Trigonal Nb3Mo3AgAl from first principles

Nb3Mo3AgAl was built from Nb3Mo3CuAl (R3; itself made from Nb3Mo3Al2 by substitution) by replacing Cu by Ag.

Method
We optimised the atoms and lattice with plane-wave r2SCAN, keeping the symmetry. For comparison we relaxed it with the hybrid HSE06, PBEsol and the machine-learned potential MACE-MPA-0.

Computing times, on virtual CPUs of a shared Intel Xeon server
Method | k-points | One run
r2SCAN | 8×8×8 | 2.2 min on 1 CPU
PBEsol | 8×8×8 | 1.9 min on 1 CPU
r2SCAN+SOC | 8×8×8 | 2.3 min on 4 CPUs
HSE06 | 7×7×7 | 1.8 min on 6 CPUs
MACE-MPA-0 | n/a | under 1 s on 1 CPU
One run is the wall time to compute the 8-atom cell from scratch, at fixed geometry with those k-points, plus any analysis of its bands, orbitals and charges, which differs between methods.

HSE06 tends to make a metal's bands too wide and its moments too large, so a GGA is often nearer to measurement. The density of states is a broadened average over interpolated bands, and can be 20% or more from the value at the Fermi level itself.

Structure
Trigonal, R3 (No. 146, hexagonal axes), with a = 7.216 Å, c = 8.786 Å
Al 3a (0, 0, 0.249)
Ag 3a (0, 0, 0.749)
Nb 9b (0.3322, 0.4097, 0.165)
Mo 9b (0.0083, 0.2516, 0.002)

Stability
At 0 K, r2SCAN finds no imaginary vibration in a supercell of 64 atoms. In r2SCAN it is unstable against its elements.

Properties
Property | r2SCAN | HSE06 | PBEsol | MACE-MPA-0
Formation energy (eV/atom) | 0.025 | 0.055 | 0.018 | 0.014
Volume per atom (Å³) | 16.51 | 16.35 | 16.16 | 16.58
Bulk modulus (GPa) | n/a | n/a | 206 | 167
Density of states at E_F (states/eV per atom) | 1.00 | 0.73 | 1.06 | n/a
Shear modulus (GPa) | n/a | n/a | 79 | 67
Debye temperature from elasticity (K) | n/a | n/a | 391 | 362
Highest phonon at Γ (cm⁻¹) | n/a | n/a | 315 | 261

It has no band gap in r2SCAN, and the states at the Fermi level are mainly Mo d and Nb d. It has none in HSE06 either.